Crystal record: Ti2MnTe6 (C2/m)

The starting structure is a calculated one from the Alexandria database (agm005755639).

r2SCAN+rVV10: meta-GGA DFT (our DFT code), gave the structure
HSE06: hybrid DFT (our DFT code), at the r2SCAN+rVV10 geometry
rVV10: plane-wave DFT (our DFT code), relaxed for itself

Computing times, on virtual CPUs of a shared AMD EPYC server
Method | k-points | One run
r2SCAN+rVV10 (our DFT code) | 8×8×3 | 2.4 min on 2 CPUs
r2SCAN+rVV10 (VASP) | 8×8×3 | not given
rVV10 (our DFT code) | 8×8×3 | 75 s on 2 CPUs
TM (VASP) | 8×8×3 | not given
r2SCAN+rVV10 (our DFT code, second run) | 8×8×3 | 86 s on 2 CPUs
HISS (our DFT code) | 4×4×2 | 2.5 min on 2 CPUs
HSE06 (our DFT code) | 8×8×3 | 62 s on 16 CPUs
PBEsol+DMFT (w2dynamics) | 10×10×4 | not given
One run is the wall time to compute the 9-atom cell from scratch, at fixed geometry with those k-points, plus any analysis of its bands, orbitals and charges, which differs between methods. DMFT's k-points and times are for primitive cells, which can have fewer atoms, and one run covers its bands and all the iterations of its loop.

r2SCAN+rVV10 tends to overstate a metal's moments. The formation energy's elemental references include antiferromagnetic fcc Mn. HSE06 tends to make a metal's bands too wide and its moments too large, so a GGA is often nearer to measurement. Bulk Ti2MnTe6 was computed with parallel spins. At its relaxed geometry under rVV10, the lower of two antiparallel starts ends within 15 meV per magnetic atom, so the true order is left open.

data_Ti2MnTe6
_symmetry_space_group_name_H-M 'C2/m'
_symmetry_Int_Tables_number 12
_cell_length_a 14.459
_cell_length_b 3.828
_cell_length_c 9.256
_cell_angle_alpha 90
_cell_angle_beta 107.22
_cell_angle_gamma 90
loop_
_atom_site_label
_atom_site_fract_x
_atom_site_fract_y
_atom_site_fract_z
Ti1 0.3292 0 0.663
Mn1 0 0 0
Te1 0.0278 0 0.3034
Te2 0.312 0 0.358
Te3 0.6391 0 0.0289

Formation energy (eV/atom): r2SCAN+rVV10 gives −0.682, rVV10 gives −0.473
Spin moment per atom (μB): r2SCAN+rVV10 gives 0.38, HSE06 gives 0.38, rVV10 gives 0.34
Volume per atom (Å³): r2SCAN+rVV10 gives 27.19, rVV10 gives 27.78
Bulk modulus (GPa): rVV10 gives 32

It has no band gap in r2SCAN+rVV10, and the states at the Fermi level are mainly Te p and Ti d. It has none in HSE06 either. Dynamical mean-field theory (PBEsol+DMFT in w2dynamics; U = 6 eV and J = 0.76 eV on Mn d; U = 3.7 eV and J = 0.57 eV on Ti d; a static U of 2 eV on Te p) describes the paramagnet at 600 K. Such results depend on U and J, and some true Mott insulators stay metals. The paramagnet is a metal whose carriers scatter off the localised d electrons of Mn, so no mass enhancement is given. It has unscreened d moments of up to 3.3 μB.

At 0 K, rVV10 finds no imaginary vibration at the zone centre.